Crystal record: ZrSi3CGe3 (P3m1)

This crystal was modelled from SnSi3CGe3 (P3m1; itself made from SiGe by substitution) by replacing Sn by Zr.

How was it computed?
r2SCAN: meta-GGA DFT (VASP), gave the structure
PBEsol: plane-wave DFT (VASP), relaxed for itself
PET-OMAD-S: machine-learned potential, relaxed for itself

Computing times, on virtual CPUs of a shared Intel Xeon server
Method | k-points | One run
r2SCAN (VASP) | 12×12×3 | not given
r2SCAN (GPAW) | 12×12×3 | 1.9 min on 6 CPUs
PBEsol (VASP) | 12×12×3 | not given
rSCAN (GPAW) | 12×12×3 | 4.9 min on 2 CPUs
SCAN+rVV10 (VASP) | 12×12×3 | not given
HSE06 (VASP) | 12×12×4 | not given
PET-OMAD-S | n/a | under 1 s on 1 CPU
One run is the wall time to compute the 8-atom cell from scratch, at fixed geometry with those k-points, plus any analysis of its bands, orbitals and charges, which differs between methods. HSE06 (VASP) takes its exact exchange from every second k-point along each axis.

The formation energy's elemental references include diamond-cubic C. The density of states is a broadened average over interpolated bands, and can be 20% or more from the value at the Fermi level itself.

Where are the atoms?
Trigonal, P3m1 (No. 156), with a = 3.843 Å, c = 12.403 Å
C 1a (0, 0, 0.5082)
Si 1a (0, 0, 0.1885), 1b (1/3, 2/3, 0.9270), 1a (0, 0, 0.6585)
Ge 1b (1/3, 2/3, 0.2584), 1a (0, 0, 0.9938), 1b (1/3, 2/3, 0.7335)
Zr 1b (1/3, 2/3, 0.4821)

What does the calculation predict?
Method | Formation energy (eV/atom) | Volume per atom (Å³) | Bulk modulus (GPa) | Density of states at E_F (states/eV per atom)
r2SCAN | −0.050 | 19.82 | n/a | 0.06
PBEsol | 0.006 | 19.61 | n/a | 0.08
PET-OMAD-S | 0.000 | 19.64 | 93 | n/a

It has no band gap in r2SCAN, and the states at the Fermi level are mainly Zr d and Si p. The tight-binding model GFN1-xTB disagrees on the band gap, giving 0.37 eV.

What is known of its stability?
At 0 K, PET-OMAD-S finds no imaginary vibration in a supercell of 32 atoms.